Monoclinic HfWZr2Si4 from first principles

This crystal was modelled from HfWTi2Si4 (Pm; itself made from TiSi by substitution) by replacing Ti by Zr.

Structure relaxed by PBEsol in the program VASP. Relaxed separately: the machine-learned potential PET-OMat-S.

Computing times, on virtual CPUs of a shared server
Method | k-points | One run
PBEsol (VASP) | 8×10×6 | 4.7 min on 2 CPUs
revTPSS (VASP) | 8×10×6 | 3.1 min on 6 CPUs
PET-OMat-S | n/a | under 1 s on 1 CPU
One run is the wall time to compute the 8-atom cell from scratch, at fixed geometry with those k-points, plus any analysis of its bands, orbitals and charges, which differs between methods.

The density of states is a broadened average over interpolated bands, and can be 20% or more from the value at the Fermi level itself.

The crystal is monoclinic (Pm). Its primitive cell in fractional coordinates:
a, b, c = 5.139, 3.771, 6.685 Å; α, β, γ = 90°, 88.88°, 90°
Si 0.868 0.5 0.5371
Si 0.1396 0 0.4455
Si 0.3545 0 0.9684
Si 0.6393 0.5 0.0472
Zr 0.63 0 0.3242
Zr 0.8712 0 0.8247
Hf 0.3741 0.5 0.6767
W 0.1232 0.5 0.1762

Formation energy (eV/atom): PBEsol gives −0.700, PET-OMat-S gives −0.639
Volume per atom (Å³): PBEsol gives 16.19, PET-OMat-S gives 16.59
Bulk modulus (GPa): PET-OMat-S gives 158
Density of states at E_F (states/eV per atom): PBEsol gives 0.50

It has no band gap in PBEsol, and the states at the Fermi level are mainly W d and Zr d.

At 0 K, PET-OMat-S finds no imaginary vibration in a supercell of 64 atoms.